Relaxed structures: YIn2GaN4

In YIn2GaN4, every Ga atom was replaced by Al or Sc. Each began in the structure of YIn2GaN4, and the atoms and the lattice relaxed within its symmetry.

YIn2GaN4 (Pm), relaxed in HSE06:
{"group": "Pm", "cell": {"a": 5.503, "b": 3.51, "c": 6.177, "beta": 90.39}, "sites": [["Ga", "1a", 0.5034, 0, 0.329], ["In", "1a", 0, 0, 0.0125], ["In", "1b", 0.0019, 0.5, 0.4898], ["N", "1a", 0.1467, 0, 0.3356], ["N", "1a", 0.6089, 0, 0.0305], ["N", "1b", 0.0963, 0.5, 0.8306], ["N", "1b", 0.6076, 0.5, 0.4721], ["Y", "1b", 0.508, 0.5, 0.8332]]}

YIn2AlN4 (Pm), relaxed in HSE06:
{"group": "Pm", "cell": {"a": 5.437, "b": 3.48, "c": 6.164, "beta": 90.55}, "sites": [["Al", "1a", 0.5036, 0, 0.3279], ["In", "1a", 0.0013, 0, 0.0156], ["In", "1b", 0.0016, 0.5, 0.4884], ["N", "1a", 0.1546, 0, 0.3368], ["N", "1a", 0.6054, 0, 0.037], ["N", "1b", 0.0937, 0.5, 0.8302], ["N", "1b", 0.602, 0.5, 0.4648], ["Y", "1b", 0.5106, 0.5, 0.8327]]}

YIn2ScN4 (Pm), relaxed in HSE06:
{"group": "Pm", "cell": {"a": 5.519, "b": 3.622, "c": 6.282, "beta": 90.09}, "sites": [["In", "1a", 0.0026, 0, 0.0062], ["In", "1b", 0.0029, 0.5, 0.4942], ["N", "1a", 0.1265, 0, 0.3348], ["N", "1a", 0.6107, 0, 0.0159], ["N", "1b", 0.0978, 0.5, 0.8324], ["N", "1b", 0.6093, 0.5, 0.484], ["Sc", "1a", 0.5106, 0, 0.3324], ["Y", "1b", 0.5125, 0.5, 0.8334]]}

YIn2ScN4 (Pm), relaxed in PBEsol:
{"group": "Pm", "cell": {"a": 5.489, "b": 3.619, "c": 6.274, "beta": 90.1}, "sites": [["In", "1a", 0.0035, 0, 0.0063], ["In", "1b", 0.0032, 0.5, 0.4941], ["N", "1a", 0.1272, 0, 0.3351], ["N", "1a", 0.609, 0, 0.016], ["N", "1b", 0.0979, 0.5, 0.8323], ["N", "1b", 0.6074, 0.5, 0.4838], ["Sc", "1a", 0.5116, 0, 0.3327], ["Y", "1b", 0.5131, 0.5, 0.8332]]}

YIn2ScN4 (Pm), relaxed in r2SCAN:
{"group": "Pm", "cell": {"a": 5.521, "b": 3.634, "c": 6.302, "beta": 90.09}, "sites": [["In", "1a", 0.0031, 0, 0.0064], ["In", "1b", 0.0031, 0.5, 0.494], ["N", "1a", 0.1267, 0, 0.335], ["N", "1a", 0.6101, 0, 0.0162], ["N", "1b", 0.097, 0.5, 0.8323], ["N", "1b", 0.6086, 0.5, 0.4837], ["Sc", "1a", 0.5111, 0, 0.3325], ["Y", "1b", 0.513, 0.5, 0.8333]]}

YIn2ScN4 (Pm), held on the lattice of YIn2GaN4, relaxed in HSE06:
{"group": "Pm", "cell": {"a": 5.503, "b": 3.51, "c": 6.177, "beta": 90.39}, "sites": [["In", "1a", 0.001, 0, 0.0072], ["In", "1b", 0.0011, 0.5, 0.4951], ["N", "1a", 0.1288, 0, 0.3344], ["N", "1a", 0.6135, 0, 0.0169], ["N", "1b", 0.0991, 0.5, 0.8313], ["N", "1b", 0.612, 0.5, 0.485], ["Sc", "1a", 0.5089, 0, 0.3318], ["Y", "1b", 0.5084, 0.5, 0.8315]]}

YIn2ScN4 (Pm), held on the lattice of YIn2GaN4, relaxed in PBEsol:
{"group": "Pm", "cell": {"a": 5.497, "b": 3.502, "c": 6.176, "beta": 90.46}, "sites": [["In", "1a", 0.0012, 0, 0.0074], ["In", "1b", 0.0006, 0.5, 0.4951], ["N", "1a", 0.1301, 0, 0.3345], ["N", "1a", 0.6126, 0, 0.0172], ["N", "1b", 0.0998, 0.5, 0.8311], ["N", "1b", 0.6109, 0.5, 0.4851], ["Sc", "1a", 0.5094, 0, 0.3319], ["Y", "1b", 0.5081, 0.5, 0.8311]]}

YIn2ScN4 (Pm), held on the lattice of YIn2GaN4, relaxed in r2SCAN:
{"group": "Pm", "cell": {"a": 5.514, "b": 3.515, "c": 6.194, "beta": 90.43}, "sites": [["In", "1a", 0.0012, 0, 0.0075], ["In", "1b", 0.0009, 0.5, 0.495], ["N", "1a", 0.1294, 0, 0.3345], ["N", "1a", 0.6134, 0, 0.0173], ["N", "1b", 0.0986, 0.5, 0.8311], ["N", "1b", 0.6119, 0.5, 0.4849], ["Sc", "1a", 0.5091, 0, 0.3318], ["Y", "1b", 0.5083, 0.5, 0.8313]]}
